Relaxed structures: Ir4Pt5

Films of Ir4Pt5 were cut with (100) or (110) faces. Each has the bulk's composition, and bare surfaces. Indices refer to the conventional cell of the ordered crystal (I4/mmm). On the cubic axes of the simpler crystal in which Ir and Pt aren't told apart, (100) is of the type {110} and (110) is of the type {100}. The in-plane lattice was held at the bulk's, and all atoms relaxed.

Ir4Pt5 (I4/mmm), relaxed in r2SCAN:
{"group": "I4/mmm", "cell": {"a": 8.286, "c": 3.889}, "sites": [["Ir", "8i", 0, 0.3419, 0], ["Pt", "2a", 0, 0, 0], ["Pt", "8h", 0.1679, 0.1679, 0.5]]}

Ir4Pt5 (I4/mmm), relaxed in PBEsol:
{"group": "I4/mmm", "cell": {"a": 8.245, "c": 3.871}, "sites": [["Ir", "8i", 0, 0.3411, 0], ["Pt", "2a", 0, 0, 0], ["Pt", "8h", 0.1678, 0.1678, 0.5]]}

The (100) surface of Ir4Pt5 (I4/mmm), 8.2 Å film, relaxed in r2SCAN:
18
Lattice="3.889 0 0 0 8.2852 0 0 0 19.8901" pbc="T T F"
Pt 0 2.678 6.598
Pt 0 5.607 6.598
Ir 0 0 6.654
Ir 1.945 1.335 7.778
Pt 1.945 4.143 7.837
Ir 1.945 6.95 7.778
Ir 0 0 9.175
Pt 0 2.757 9.309
Pt 0 5.528 9.309
Pt 1.945 1.385 10.581
Pt 1.945 6.9 10.581
Ir 1.945 4.143 10.715
Pt 0 0 12.053
Ir 0 2.808 12.112
Ir 0 5.478 12.112
Ir 1.945 4.143 13.236
Pt 1.945 1.464 13.292
Pt 1.945 6.821 13.292

The (100) surface of Ir4Pt5 (I4/mmm), 8.2 Å film, relaxed in PBEsol:
18
Lattice="3.8714 0 0 0 8.2446 0 0 0 19.8901" pbc="T T F"
Pt 0 2.676 6.616
Pt 0 5.569 6.616
Ir 0 0 6.667
Ir 1.936 1.329 7.801
Ir 1.936 6.916 7.801
Pt 1.936 4.122 7.852
Ir 0 0 9.195
Pt 0 2.742 9.31
Pt 0 5.503 9.31
Pt 1.936 1.381 10.58
Pt 1.936 6.864 10.58
Ir 1.936 4.122 10.695
Pt 0 0 12.038
Ir 0 2.793 12.089
Ir 0 5.451 12.089
Ir 1.936 4.122 13.223
Pt 1.936 1.446 13.274
Pt 1.936 6.798 13.274

The (110) surface of Ir4Pt5 (I4/mmm), 11.7 Å film, relaxed in r2SCAN:
18
Lattice="6.1728 0.0006 0 -1.2254 3.6909 0 0 0 22.8075" pbc="T T F"
Pt 0 0 6.519
Ir 3.596 1.194 6.592
Ir 1.352 2.498 6.592
Pt -0.613 1.845 8.425
Pt 1.849 0.614 8.5
Pt 3.099 3.078 8.5
Pt 0 0 10.429
Ir 3.663 1.216 10.468
Ir 1.285 2.475 10.468
Ir 1.897 0.63 12.339
Ir 3.05 3.061 12.339
Pt -0.613 1.845 12.378
Pt 3.711 1.232 14.307
Pt 1.236 2.459 14.307
Pt 0 0 14.383
Ir 1.964 0.652 16.216
Ir 2.983 3.039 16.216
Pt -0.613 1.845 16.288

The (110) surface of Ir4Pt5 (I4/mmm), 11.7 Å film, relaxed in PBEsol:
18
Lattice="6.1428 -0.0001 0 -1.2199 3.6741 0 0 0 22.8075" pbc="T T F"
Pt 0 0 6.548
Ir 3.597 1.194 6.616
Ir 1.325 2.48 6.616
Pt 1.841 0.611 8.509
Pt -0.61 1.837 8.452
Pt 3.082 3.063 8.509
Pt 0 0 10.438
Ir 3.647 1.211 10.468
Ir 1.276 2.463 10.468
Ir 1.886 0.626 12.339
Ir 3.037 3.048 12.339
Pt -0.61 1.837 12.37
Pt 3.691 1.226 14.299
Pt 1.231 2.448 14.299
Pt 0 0 14.355
Ir 1.935 0.643 16.192
Ir 2.988 3.031 16.192
Pt -0.61 1.837 16.26
